Relaxed structures: Sc2AgCuCl8

Biaxial strain was applied to Sc2AgCuCl8 in the (110) plane. Positive strain is tensile. Indices refer to the conventional cell of the ordered crystal (P-4). The atoms and the rest of the lattice relaxed, so that the only stress is the imposed one.

Sc2AgCuCl8 (P-4), +1.5% biaxial strain in the (110) plane, relaxed in PBEsol (VASP):
{"group": "P2", "cell": {"a": 5.577, "b": 10.753, "c": 5.598, "beta": 91.73}, "sites": [["Ag", "1a", 0, 0.9965, 0], ["Cl", "2e", 0.2383, 0.6177, 0.2494], ["Cl", "2e", 0.2397, 0.3842, 0.7632], ["Cl", "2e", 0.2552, 0.8654, 0.7328], ["Cl", "2e", 0.2752, 0.135, 0.2517], ["Cu", "1a", 0, 0.4999, 0], ["Sc", "1b", 0, 0.7384, 0.5], ["Sc", "1c", 0.5, 0.2603, 0]]}

Sc2AgCuCl8 (P-4), +3% biaxial strain in the (110) plane, relaxed in PBEsol (VASP):
{"group": "P2", "cell": {"a": 5.573, "b": 10.912, "c": 5.615, "beta": 93.34}, "sites": [["Ag", "1a", 0, 0.9942, 0], ["Cl", "2e", 0.2357, 0.3852, 0.7668], ["Cl", "2e", 0.236, 0.6182, 0.2548], ["Cl", "2e", 0.2532, 0.8647, 0.7381], ["Cl", "2e", 0.2783, 0.136, 0.247], ["Cu", "1a", 0, 0.4998, 0], ["Sc", "1b", 0, 0.7376, 0.5], ["Sc", "1c", 0.5, 0.2601, 0]]}

Sc2AgCuCl8 (P-4), +4.5% biaxial strain in the (110) plane, relaxed in PBEsol (VASP):
{"group": "P2", "cell": {"a": 5.581, "b": 11.071, "c": 5.636, "beta": 94.81}, "sites": [["Ag", "1a", 0, 0.9931, 0], ["Cl", "2e", 0.2319, 0.386, 0.7707], ["Cl", "2e", 0.2331, 0.6182, 0.2603], ["Cl", "2e", 0.25, 0.8639, 0.744], ["Cl", "2e", 0.2816, 0.1369, 0.2421], ["Cu", "1a", 0, 0.4999, 0], ["Sc", "1b", 0, 0.737, 0.5], ["Sc", "1c", 0.5, 0.2602, 0]]}

Sc2AgCuCl8 (P-4), +4.5% biaxial strain in the (110) plane, other dimensions held, relaxed in PBEsol (VASP):
{"group": "P2", "cell": {"a": 5.714, "b": 11.071, "c": 5.714, "beta": 92.52}, "sites": [["Ag", "1a", 0, 0.9981, 0], ["Cl", "2e", 0.2229, 0.6163, 0.2558], ["Cl", "2e", 0.2389, 0.8645, 0.7372], ["Cl", "2e", 0.2399, 0.3851, 0.7794], ["Cl", "2e", 0.2792, 0.1355, 0.2376], ["Cu", "1a", 0, 0.5003, 0], ["Sc", "1b", 0, 0.7382, 0.5], ["Sc", "1c", 0.5, 0.2605, 0]]}
